Relaxed structures: MgZn2S3

Films of MgZn2S3 with (010) faces were cut to different thicknesses. Each has the bulk's composition, and bare surfaces. Indices refer to the conventional cell of the ordered crystal (Cc). On the cubic axes of the simpler crystal in which Mg and Zn aren't told apart, (010) is of the type {110}. The in-plane lattice was held at the bulk's, and all atoms relaxed.

The (010) surface of MgZn2S3 (Cc), 5.7 Å film, relaxed in LDA (VASP):
12
Lattice="6.5993 0 0 -2.1849 6.24 0 0 0 16.851" pbc="T T F"
S 3.258 2.294 6.421
S -1.06 5.519 6.42
Mg 5.406 3.194 6.795
Zn 3.111 0.135 6.909
S 2.369 5.347 8.327
Zn 2.366 3.007 8.426
Zn -2.026 6.127 8.425
S 0.162 2.227 8.524
Zn 5.319 3.255 9.942
Mg 3.199 0.074 10.056
S 3.332 2.399 10.431
S -1.134 5.414 10.43

The (010) surface of MgZn2S3 (Cc), 11.5 Å film, relaxed in LDA (VASP):
24
Lattice="6.5993 0 0 -2.1849 6.24 0 0 0 22.5945" pbc="T T F"
S 3.215 2.322 6.42
S -1.095 5.551 6.362
Mg 5.314 3.269 6.907
Zn 3.042 0.177 6.963
Zn -2.111 6.192 8.296
Zn 2.277 3.066 8.358
S 2.309 5.393 8.351
S 0.114 2.254 8.545
S -1.077 5.373 10.224
S 3.368 2.373 10.308
Zn -1.027 3.076 10.391
Mg 1.189 6.185 10.358
Zn 2.273 3.076 12.204
Mg -2.111 6.185 12.237
S 0.068 2.373 12.286
S 2.222 5.373 12.371
S 3.414 2.254 14.049
Zn -1.022 3.066 14.236
S -0.99 5.393 14.243
Zn 1.189 6.192 14.299
Zn 6.341 0.177 15.631
Mg 2.014 3.269 15.688
S -0.085 2.322 16.174
S 2.205 5.551 16.233

The (010) surface of MgZn2S3 (Cc), 17.2 Å film, relaxed in LDA (VASP):
36
Lattice="6.5993 0 0 -2.1849 6.24 0 0 0 28.3381" pbc="T T F"
S 3.193 2.338 6.42
S -1.118 5.569 6.371
Mg 5.294 3.283 6.895
Zn 3.024 0.193 6.957
S 2.291 5.407 8.343
Zn -2.129 6.207 8.311
Zn 2.257 3.081 8.361
S 0.093 2.272 8.534
S -1.105 5.394 10.244
S 3.343 2.391 10.316
Mg 1.164 6.205 10.338
Zn -1.054 3.096 10.369
S 0.057 2.378 12.248
Zn 2.253 3.089 12.227
S 2.21 5.382 12.338
Mg -2.131 6.199 12.278
S 3.384 2.276 14.073
Zn -1.052 3.088 14.134
Zn 1.155 6.208 14.204
S -1.008 5.396 14.266
S 0.003 2.262 16
Mg 2.261 3.079 16.061
S 2.264 5.498 16.09
Zn -2.139 6.209 16.111
Mg -1.043 3.085 18
S -1.049 5.511 18.023
Zn 1.154 6.216 17.969
S 3.288 2.274 18.094
S 2.3 5.392 19.804
S 0.084 2.287 19.995
Zn 2.263 3.087 20.027
Zn -2.135 6.201 19.977
Mg 3.087 0.163 21.443
Zn 5.231 3.313 21.381
S -1.2 5.458 21.918
S 3.274 2.449 21.967
